Computed properties of HfSbCl (P-4m2)

This crystal was modelled from HfPCl (P-4m2; itself made from ZrO2 by substitution) by replacing P by Sb.

Method
VASP relaxed the cell in PBE, with PBE PAW potentials (Cl, Sb, Hf_pv), a 520 eV cutoff, Gaussian smearing of 0.02 eV. That geometry also served for the hybrid HSE06@PBE (GPAW). A copy was also relaxed with the machine-learned potential PET-OMAD-S.

Computing times, on virtual CPUs of a shared server
Method | k-points | One run
PBE (VASP) | 6×6×4 | not given
HSE06@PBE (GPAW) | 3×3×2 | 2 min on 2 CPUs
PET-OMAD-S | n/a | under 1 s on 1 CPU
One run is the wall time to compute the 6-atom cell from scratch, at fixed geometry with those k-points, plus any analysis of its bands, orbitals and charges, which differs between methods.

A machine-learned potential finds that this structure, once disturbed, distorts and gains at least 110 meV per atom.

Structure
data_HfSbCl
_symmetry_space_group_name_H-M 'P-4m2'
_symmetry_Int_Tables_number 115
_cell_length_a 4.659
_cell_length_b 4.659
_cell_length_c 7.793
_cell_angle_alpha 90
_cell_angle_beta 90
_cell_angle_gamma 90
loop_
_atom_site_label
_atom_site_fract_x
_atom_site_fract_y
_atom_site_fract_z
Sb1 0.5 0 0.2058
Cl1 0 0.5 0.3715
Hf1 0 0 0
Hf2 0.5 0.5 0.5

Properties
Method | Band gap (eV) | Formation energy (eV/atom) | Volume per atom (Å³)
PBE | 0.38 | −0.512 | 28.20
HSE06@PBE | 1.12 | n/a | n/a
PET-OMAD-S | n/a | −0.540 | 26.60

In PBE the gap is direct; the conduction edge is mainly Hf d.

Stability
At 0 K, PET-OMAD-S finds a vibration that is very soft or unstable.